Relaxed structures from a DFT study of Ga on In's site in InP (F-43m); neutral

They can include metastable forms, forms that only their symmetry keeps from distorting, and reference structures, such as a clean host or a free molecule. Many lattices were held, and may come from another functional.

A supercell with the defect (1 Ga, 31 In and 32 P atoms), relaxed in r2SCAN:
64
Lattice="0 11.8937 0 -11.8937 0 0 0 0 11.8937" pbc="T T T"
In -8.954 2.94 0
In -2.942 2.94 0.002
In -5.948 5.946 0.002
In -0.001 5.946 0.001
In -8.953 8.951 0.002
In -2.942 8.951 0
In -5.948 11.892 0.001
Ga -0.001 11.892 0.001
P -10.5 1.393 1.391
P -1.392 10.502 1.392
P -4.458 1.487 1.485
P -7.449 4.445 1.477
P -1.485 4.46 1.485
P -10.407 7.435 1.485
P -4.443 7.451 1.477
P -7.433 10.409 1.485
In -2.942 0 2.942
In -0.002 2.94 2.942
In 0 8.952 2.942
In -8.953 11.892 2.942
In -5.952 2.971 2.973
In -8.923 5.942 2.973
In -2.973 5.95 2.973
In -5.944 8.921 2.973
P -7.449 1.479 4.443
P -10.415 4.445 4.443
P -1.477 7.451 4.443
P -4.443 10.417 4.443
P -1.485 1.487 4.458
P -4.458 4.461 4.458
P -7.433 7.435 4.459
P -10.407 10.409 4.458
In -8.923 2.971 5.944
In -5.947 5.946 5.948
In -0.001 5.946 5.948
In -2.973 8.921 5.944
In -5.948 11.892 5.948
In -0.001 11.892 5.948
In -2.973 2.971 5.951
In -8.923 8.921 5.952
P -10.407 1.487 7.433
P -4.443 1.479 7.449
P -1.477 4.445 7.449
P -7.434 4.46 7.433
P -4.458 7.436 7.433
P -10.415 7.451 7.449
P -7.449 10.417 7.449
P -1.485 10.409 7.433
In -5.944 2.971 8.923
In -8.923 5.95 8.923
In -2.973 5.942 8.923
In -5.952 8.921 8.923
In -8.954 0 8.954
In 0 2.94 8.953
In -0.002 8.951 8.953
In -2.942 11.892 8.954
P -7.433 1.487 10.407
P -4.443 4.445 10.415
P -10.407 4.46 10.407
P -1.484 7.435 10.407
P -7.448 7.451 10.415
P -4.458 10.409 10.407
P -1.391 1.394 10.5
P -10.5 10.502 10.5

A supercell with the defect (1 Ga, 107 In and 108 P atoms), relaxed in r2SCAN:
216
Lattice="0 17.8406 0 -17.8406 0 0 0 0 17.8406" pbc="T T T"
In -11.894 0 0
In -5.947 0 0
Ga 0.002 0.001 -0.001
In -14.904 2.936 -0.001
In -2.936 2.936 0.002
In -8.92 2.972 0
In -11.909 5.932 0.001
In -5.932 5.932 -0.001
In 0 5.946 0
In -14.869 8.92 0
In -8.92 8.92 0
In -2.972 8.92 0
In -11.909 11.909 -0.001
In -5.932 11.909 0.001
In 0 11.894 0
In -14.905 14.904 0.002
In -8.92 14.869 0
In -2.935 14.905 -0.001
P -16.451 1.389 1.39
P -1.388 16.453 1.388
P -10.408 1.487 1.487
P -4.458 1.484 1.485
P -13.406 4.435 1.479
P -7.431 4.458 1.485
P -1.485 4.458 1.485
P -16.354 7.433 1.487
P -10.414 7.427 1.482
P -4.458 7.431 1.485
P -13.383 10.409 1.486
P -7.427 10.414 1.482
P -1.487 10.408 1.487
P -16.356 13.383 1.485
P -10.409 13.383 1.485
P -4.434 13.407 1.478
P -13.383 16.356 1.485
P -7.433 16.354 1.487
In -2.936 0.001 2.935
In -0.002 2.936 2.936
In 0.001 14.905 2.936
In -14.905 17.839 2.936
In -8.92 0 2.972
In -11.902 2.97 2.97
In -5.944 2.972 2.972
In -14.871 5.939 2.97
In -8.922 5.945 2.97
In -2.972 5.943 2.972
In -11.896 8.919 2.97
In -5.945 8.922 2.97
In 0 8.92 2.972
In -14.869 11.897 2.972
In -8.919 11.896 2.97
In -2.97 11.902 2.97
In -11.897 14.869 2.972
In -5.938 14.871 2.97
P -13.406 1.478 4.434
P -16.362 4.434 4.434
P -1.478 13.406 4.434
P -4.434 16.362 4.434
P -7.431 1.485 4.458
P -1.485 1.485 4.457
P -10.411 4.456 4.456
P -4.46 4.46 4.459
P -13.384 7.43 4.456
P -7.433 7.434 4.457
P -1.485 7.431 4.458
P -16.355 10.409 4.458
P -10.407 10.407 4.457
P -4.456 10.411 4.456
P -13.381 13.381 4.46
P -7.43 13.384 4.456
P -16.356 16.356 4.458
P -10.409 16.355 4.458
In -11.909 0.001 5.932
In -5.932 -0.001 5.932
In 0 0 5.947
In -14.871 2.97 5.939
In -8.922 2.97 5.945
In -2.972 2.972 5.943
In -11.896 5.945 5.945
In -5.947 5.947 5.947
In 0.001 5.932 5.932
In -14.871 8.919 5.945
In -8.92 8.92 5.945
In -2.97 8.922 5.945
In -11.894 11.894 5.947
In -5.945 11.896 5.945
In -0.001 11.909 5.932
In -14.869 14.869 5.943
In -8.919 14.87 5.945
In -2.97 14.871 5.938
P -16.354 1.487 7.433
P -10.414 1.482 7.427
P -4.458 1.486 7.431
P -13.384 4.456 7.43
P -7.433 4.457 7.433
P -1.486 4.458 7.431
P -16.359 7.427 7.427
P -10.408 7.433 7.433
P -4.457 7.433 7.433
P -13.383 10.407 7.433
P -7.433 10.408 7.433
P -1.482 10.414 7.427
P -16.355 13.383 7.431
P -10.407 13.383 7.433
P -4.456 13.384 7.43
P -13.383 16.355 7.431
P -7.427 16.359 7.427
P -1.487 16.354 7.433
In -14.869 0 8.92
In -8.92 0 8.92
In -2.972 0 8.92
In -11.896 2.97 8.919
In -5.945 2.97 8.922
In 0 2.972 8.92
In -14.871 5.945 8.919
In -8.92 5.945 8.92
In -2.97 5.945 8.922
In -11.895 8.92 8.921
In -5.945 8.92 8.92
In 0 8.92 8.92
In -14.871 11.895 8.922
In -8.92 11.895 8.92
In -2.97 11.895 8.919
In -11.896 14.87 8.922
In -5.945 14.87 8.919
In 0 14.869 8.92
P -13.383 1.485 10.409
P -7.427 1.482 10.414
P -1.487 1.487 10.408
P -16.355 4.458 10.409
P -10.407 4.457 10.407
P -4.456 4.456 10.411
P -13.383 7.433 10.407
P -7.433 7.433 10.408
P -1.482 7.427 10.414
P -16.359 10.414 10.414
P -10.408 10.408 10.408
P -4.457 10.407 10.407
P -13.384 13.384 10.411
P -7.433 13.383 10.407
P -1.485 13.383 10.409
P -16.354 16.354 10.408
P -10.414 16.359 10.414
P -4.458 16.355 10.409
In -11.909 -0.001 11.908
In -5.932 0.001 11.909
In 0 0 11.894
In -14.869 2.972 11.897
In -8.919 2.97 11.896
In -2.97 2.97 11.902
In -11.894 5.946 11.894
In -5.945 5.945 11.896
In -0.001 5.932 11.909
In -14.871 8.921 11.896
In -8.92 8.92 11.895
In -2.97 8.919 11.896
In -11.896 11.896 11.896
In -5.947 11.894 11.894
In 0.001 11.908 11.909
In -14.871 14.87 11.902
In -8.922 14.87 11.896
In -2.972 14.869 11.897
P -16.356 1.485 13.383
P -10.409 1.485 13.383
P -4.434 1.478 13.406
P -1.479 4.434 13.406
P -13.381 4.459 13.381
P -7.43 4.456 13.384
P -16.355 7.431 13.383
P -10.407 7.433 13.383
P -4.456 7.43 13.384
P -13.384 10.411 13.384
P -7.433 10.407 13.383
P -1.486 10.409 13.383
P -16.362 13.406 13.406
P -10.411 13.384 13.384
P -4.459 13.381 13.381
P -13.406 16.362 13.406
P -7.431 16.355 13.383
P -1.484 16.356 13.383
In -14.904 0.001 14.904
In -8.92 0 14.869
In 0.001 2.936 14.905
In -11.897 2.972 14.869
In -5.939 2.97 14.871
In -14.869 5.943 14.869
In -8.919 5.945 14.871
In -2.97 5.939 14.871
In -11.896 8.921 14.871
In -5.945 8.919 14.87
In 0 8.92 14.869
In -14.871 11.902 14.871
In -8.922 11.895 14.871
In -2.972 11.898 14.869
In -11.902 14.87 14.871
In -5.943 14.869 14.869
In -0.002 14.905 14.905
In -2.936 17.839 14.905
P -13.383 1.485 16.356
P -7.433 1.487 16.354
P -4.434 4.434 16.362
P -16.356 4.457 16.356
P -10.409 4.458 16.355
P -13.383 7.431 16.355
P -7.427 7.427 16.359
P -1.486 7.433 16.354
P -16.354 10.408 16.354
P -10.414 10.414 16.359
P -4.458 10.409 16.355
P -13.406 13.406 16.362
P -7.431 13.383 16.355
P -1.485 13.383 16.356
P -10.408 16.354 16.354
P -4.457 16.356 16.356
P -1.389 1.389 16.451
P -16.451 16.451 16.451

A supercell with the defect (1 Ga, 31 In and 32 P atoms), relaxed in HSE06 with r2SCAN's correction to the forces for the k-mesh:
64
Lattice="0 11.8446 0 -11.8446 0 0 0 0 11.8446" pbc="T T T"
In -5.923 -0.001 0.001
In -2.933 2.931 0.002
In -5.923 5.921 0.001
In 0 5.921 0.001
In -8.914 8.912 0.002
In -2.933 8.911 0
Ga -0.002 11.842 0.001
P -10.449 1.395 1.393
P -1.395 10.45 1.395
P -4.44 1.481 1.479
P -7.417 4.427 1.472
P -1.479 4.441 1.478
P -10.364 7.405 1.479
P -4.426 7.418 1.472
P -7.403 10.366 1.479
In -2.933 0 2.933
In -0.002 2.93 2.932
In 0 8.911 2.933
In -8.914 11.842 2.932
In -5.927 2.959 2.96
In -8.886 5.918 2.961
In -2.96 5.925 2.96
In -5.92 8.884 2.96
P -7.417 1.473 4.426
P -1.479 1.48 4.44
P -10.372 4.428 4.426
P -4.44 4.442 4.44
P -7.403 7.405 4.44
P -1.472 7.418 4.426
P -10.364 10.366 4.44
P -4.426 10.372 4.427
In -5.923 -0.001 5.924
In 0 -0.001 5.923
In -8.885 2.959 5.919
In -2.96 2.959 5.926
In -5.922 5.922 5.923
In -0.001 5.921 5.923
In -8.886 8.884 5.927
In -2.96 8.884 5.92
P -10.364 1.481 7.402
P -4.426 1.474 7.417
P -7.402 4.443 7.402
P -1.472 4.428 7.417
P -10.371 7.419 7.417
P -4.44 7.405 7.403
P -7.417 10.373 7.417
P -1.479 10.366 7.403
In -8.914 0.001 8.914
In 0.001 2.931 8.914
In -5.92 2.96 8.885
In -8.885 5.925 8.885
In -2.96 5.918 8.886
In -5.927 8.884 8.886
In -0.002 8.912 8.914
In -2.932 11.843 8.914
P -1.393 1.395 10.449
P -7.402 1.481 10.364
P -10.364 4.442 10.363
P -4.426 4.428 10.371
P -7.417 7.418 10.371
P -1.479 7.404 10.364
P -4.44 10.366 10.364
P -10.449 10.451 10.449
In -8.914 2.93 11.843

A supercell with the defect (1 Ga, 31 In and 32 P atoms), relaxed in PBEsol with r2SCAN's correction to the forces for the k-mesh:
64
Lattice="0 11.8636 0 -11.8636 0 0 0 0 11.8636" pbc="T T T"
In -5.932 0 0
In -8.932 2.932 0.001
In -2.933 2.932 0.002
In -5.932 5.932 0
In 0 5.932 0
In -8.932 8.93 0.002
In -2.934 8.929 0.002
Ga -0.001 11.862 0.001
P -10.475 1.388 1.387
P -1.387 10.477 1.387
P -4.447 1.483 1.481
P -7.43 4.434 1.472
P -1.48 4.449 1.48
P -10.38 7.417 1.482
P -4.432 7.432 1.474
P -7.414 10.383 1.48
In -0.002 2.931 2.933
In -0.001 8.929 2.934
In -8.932 11.861 2.933
In -2.934 11.862 2.934
In -5.937 2.963 2.965
In -8.9 5.926 2.965
In -2.966 5.933 2.966
In -5.931 8.898 2.966
P -7.43 1.475 4.431
P -1.482 1.483 4.447
P -10.389 4.433 4.431
P -4.448 4.448 4.447
P -7.416 7.416 4.448
P -1.474 7.432 4.432
P -10.38 10.382 4.447
P -4.432 10.39 4.432
In -5.932 0 5.932
In 0 0 5.932
In -8.9 2.964 5.929
In -2.965 2.964 5.937
In -5.932 5.932 5.932
In 0 5.932 5.932
In -8.9 8.899 5.938
In -2.966 8.898 5.931
P -10.38 1.483 7.415
P -4.431 1.475 7.43
P -7.414 4.45 7.413
P -1.472 4.434 7.43
P -10.389 7.432 7.431
P -4.447 7.416 7.416
P -7.43 10.392 7.43
P -1.48 10.383 7.414
In -8.932 -0.001 8.932
In -0.001 2.932 8.932
In -5.93 2.964 8.899
In -8.899 5.934 8.899
In -2.965 5.926 8.9
In -5.937 8.899 8.901
In -0.002 8.93 8.932
In -2.933 11.862 8.932
P -7.415 1.483 10.38
P -10.38 4.449 10.38
P -4.432 4.433 10.389
P -7.43 7.432 10.389
P -1.482 7.417 10.381
P -4.446 10.383 10.381
P -1.387 1.388 10.475
P -10.475 10.476 10.475
